Relaxed structures: RuNi

The outermost plane of Ni on both faces of a (101) film of RuNi was replaced by Al, Cu or Ag. The film has 8 atoms in its cell. They relaxed, at the in-plane lattice that an earlier step gave it.

A (101) film of RuNi, about 8 Å thick ({111} on the underlying cubic axes), relaxed in PBE (VASP):
8
Lattice="4.4944 0 0 0 2.5947 0 0 0 19.3619" pbc="T T F"
Ni 2.982 0 6.492
Ru 0.751 1.297 6.565
Ru 3.814 1.297 8.525
Ni 1.591 0 8.691
Ni 4.418 0 10.671
Ru 2.195 1.297 10.837
Ru 0.764 1.297 12.797
Ni 3.027 0 12.87

A (101) film of RuNi, about 8 Å thick ({111} on the underlying cubic axes), with Al for the outermost Ni, relaxed in PBE (VASP):
8
Lattice="4.4944 0 0 0 2.5947 0 0 0 19.3744" pbc="T T F"
Al 2.903 0 6.408
Ru 0.654 1.297 6.471
Ni 1.555 0 8.583
Ru 3.841 1.297 8.656
Ru 2.168 1.297 10.718
Ni 4.455 0 10.791
Ru 0.861 1.297 12.903
Al 3.106 0 12.966

A (101) film of RuNi, about 8 Å thick ({111} on the underlying cubic axes), with Cu for the outermost Ni, relaxed in PBE (VASP):
8
Lattice="4.4944 0 0 0 2.5947 0 0 0 19.3744" pbc="T T F"
Cu 2.848 0 6.378
Ru 0.622 1.297 6.57
Ru 3.806 1.297 8.559
Ni 1.581 0 8.696
Ni 4.429 0 10.678
Ru 2.203 1.297 10.815
Ru 0.893 1.297 12.805
Cu 3.161 0 12.996

A (101) film of RuNi, about 8 Å thick ({111} on the underlying cubic axes), with Ag for the outermost Ni, relaxed in PBE (VASP):
8
Lattice="4.4944 0 0 0 2.5947 0 0 0 19.3744" pbc="T T F"
Ag 4.128 0 5.554
Ru 1.881 1.297 6.861
Ru 4.128 1.297 8.14
Ni 1.881 0 9.061
Ni 4.128 0 10.313
Ru 1.881 1.297 11.234
Ru 4.128 1.297 12.513
Ag 1.881 0 13.82
